Relaxed structures: Au4AgIn

In Au4AgIn, every Au atom was replaced by Ni or Cu. Each began in the structure of Au4AgIn, and the atoms and the lattice relaxed within its symmetry.

Au4AgIn (C2/m), relaxed in PBEsol (our DFT code):
{"group": "C2/m", "cell": {"a": 4.979, "b": 8.942, "c": 4.98, "beta": 108.27}, "sites": [["Ag", "2a", 0, 0, 0], ["Au", "4g", 0, 0.3334, 0], ["Au", "4h", 0, 0.165, 0.5], ["In", "2d", 0, 0.5, 0.5]]}

Au4AgIn (C2/m), relaxed in rev-vdW-DF2 (VASP):
{"group": "C2/m", "cell": {"a": 5.032, "b": 9.051, "c": 5.018, "beta": 108.09}, "sites": [["Ag", "2a", 0, 0, 0], ["Au", "4g", 0, 0.3334, 0], ["Au", "4h", 0, 0.1649, 0.5], ["In", "2d", 0, 0.5, 0.5]]}

Au4AgIn (C2/m), relaxed in OFR2 (VASP):
{"group": "C2/m", "cell": {"a": 4.977, "b": 8.995, "c": 4.974, "beta": 107.71}, "sites": [["Ag", "2a", 0, 0, 0], ["Au", "4g", 0, 0.3339, 0], ["Au", "4h", 0, 0.1649, 0.5], ["In", "2d", 0, 0.5, 0.5]]}

Au4AgIn (C2/m), relaxed in HSE06 (our DFT code):
{"group": "C2/m", "cell": {"a": 5.033, "b": 9.01, "c": 4.999, "beta": 106.03}, "sites": [["Ag", "2a", 0, 0, 0], ["Au", "4g", 0, 0.3339, 0], ["Au", "4h", 0, 0.1661, 0.5], ["In", "2d", 0, 0.5, 0.5]]}

Au4AgIn (C2/m), relaxed in HISS+SOC (our DFT code):
{"group": "C2/m", "cell": {"a": 5.033, "b": 8.958, "c": 4.987, "beta": 107.47}, "sites": [["Ag", "2a", 0, 0, 0], ["Au", "4g", 0, 0.3342, 0], ["Au", "4h", 0, 0.1667, 0.5], ["In", "2d", 0, 0.5, 0.5]]}

Ni4AgIn (Cmmm), relaxed in rev-vdW-DF2 (VASP):
{"group": "Cmmm", "cell": {"a": 3.943, "b": 10.202, "c": 3.931}, "sites": [["Ag", "2a", 0, 0, 0], ["In", "2c", 0, 0.5, 0.5], ["Ni", "4i", 0, 0.3183, 0], ["Ni", "4j", 0, 0.1807, 0.5]]}

Ni4AgIn (Cmmm), relaxed in r2SCAN (our DFT code):
{"group": "Cmmm", "cell": {"a": 3.924, "b": 10.16, "c": 3.913}, "sites": [["Ag", "2a", 0, 0, 0], ["In", "2c", 0, 0.5, 0.5], ["Ni", "4i", 0, 0.3178, 0], ["Ni", "4j", 0, 0.1814, 0.5]]}

Ni4AgIn (Cmmm), relaxed in OFR2 (VASP):
{"group": "Cmmm", "cell": {"a": 3.895, "b": 10.182, "c": 3.886}, "sites": [["Ag", "2a", 0, 0, 0], ["In", "2c", 0, 0.5, 0.5], ["Ni", "4i", 0, 0.3183, 0], ["Ni", "4j", 0, 0.1808, 0.5]]}

Ni4AgIn (Cmmm), relaxed in HSE06 (our DFT code):
{"group": "Cmmm", "cell": {"a": 3.988, "b": 9.879, "c": 3.977}, "sites": [["Ag", "2a", 0, 0, 0], ["In", "2c", 0, 0.5, 0.5], ["Ni", "4i", 0, 0.3188, 0], ["Ni", "4j", 0, 0.1802, 0.5]]}

Cu4AgIn (Cmmm), relaxed in rev-vdW-DF2 (VASP):
{"group": "Cmmm", "cell": {"a": 4.264, "b": 9.416, "c": 4.256}, "sites": [["Ag", "2a", 0, 0, 0], ["Cu", "4i", 0, 0.3177, 0], ["Cu", "4j", 0, 0.1815, 0.5], ["In", "2c", 0, 0.5, 0.5]]}

Cu4AgIn (started in Cmmm), relaxed in OFR2 (VASP):
{"group": "C2/m", "cell": {"a": 4.263, "b": 9.105, "c": 4.25, "beta": 90.05}, "sites": [["Ag", "2a", 0, 0, 0], ["Cu", "4g", 0, 0.3172, 0], ["Cu", "4h", 0, 0.182, 0.5], ["In", "2d", 0, 0.5, 0.5]]}

Cu4AgIn (C2/m), held on the lattice of Au4AgIn, relaxed in PBEsol (our DFT code):
{"group": "C2/m", "cell": {"a": 4.979, "b": 8.942, "c": 4.981, "beta": 108.27}, "sites": [["Ag", "2a", 0, 0, 0], ["Cu", "4g", 0, 0.3064, 0], ["Cu", "4h", 0, 0.1911, 0.5], ["In", "2d", 0, 0.5, 0.5]]}

Cu4AgIn (C2/m), held on the lattice of Au4AgIn, relaxed in rev-vdW-DF2 (VASP):
{"group": "C2/m", "cell": {"a": 5.033, "b": 9.05, "c": 5.018, "beta": 108.13}, "sites": [["Ag", "2a", 0, 0, 0], ["Cu", "4g", 0, 0.3055, 0], ["Cu", "4h", 0, 0.191, 0.5], ["In", "2d", 0, 0.5, 0.5]]}

Cu4AgIn (C2/m), held on the lattice of Au4AgIn, relaxed in r2SCAN (our DFT code):
{"group": "C2/m", "cell": {"a": 5.001, "b": 9.041, "c": 4.99, "beta": 105.91}, "sites": [["Ag", "2a", 0, 0, 0], ["Cu", "4g", 0, 0.3043, 0], ["Cu", "4h", 0, 0.1961, 0.5], ["In", "2d", 0, 0.5, 0.5]]}

Cu4AgIn (C2/m), held on the lattice of Au4AgIn, relaxed in OFR2 (VASP):
{"group": "C2/m", "cell": {"a": 4.978, "b": 8.996, "c": 4.975, "beta": 107.82}, "sites": [["Ag", "2a", 0, 0, 0], ["Cu", "4g", 0, 0.3032, 0], ["Cu", "4h", 0, 0.1963, 0.5], ["In", "2d", 0, 0.5, 0.5]]}

Cu4AgIn (C2/m), held on the lattice of Au4AgIn, relaxed in HSE06 (our DFT code):
{"group": "C2/m", "cell": {"a": 5.033, "b": 9.01, "c": 5.0, "beta": 106.04}, "sites": [["Ag", "2a", 0, 0, 0], ["Cu", "4g", 0, 0.3169, 0], ["Cu", "4h", 0, 0.1848, 0.5], ["In", "2d", 0, 0.5, 0.5]]}

Cu4AgIn (C2/m), held on the lattice of Au4AgIn, relaxed in HISS+SOC (our DFT code):
{"group": "C2/m", "cell": {"a": 5.036, "b": 8.959, "c": 4.989, "beta": 107.67}, "sites": [["Ag", "2a", 0, 0, 0], ["Cu", "4g", 0, 0.3217, 0], ["Cu", "4h", 0, 0.1831, 0.5], ["In", "2d", 0, 0.5, 0.5]]}
